Relaxed structures: SrFe2As2

In SrFe2As2, a fraction x of the Sr atoms was replaced by Ca. Every composition used one cell of 10 atoms with 2 of these sites, and the atoms and the lattice relaxed.

CaFe2As2 (Fmmm), relaxed in PBE (GPAW) (doubtful):
{"group": "Fmmm", "cell": {"a": 5.649, "b": 5.649, "c": 10.429}, "sites": [["As", "8i", 0, 0, 0.3625], ["Ca", "4a", 0, 0, 0], ["Fe", "8f", 0.25, 0.25, 0.25]]}
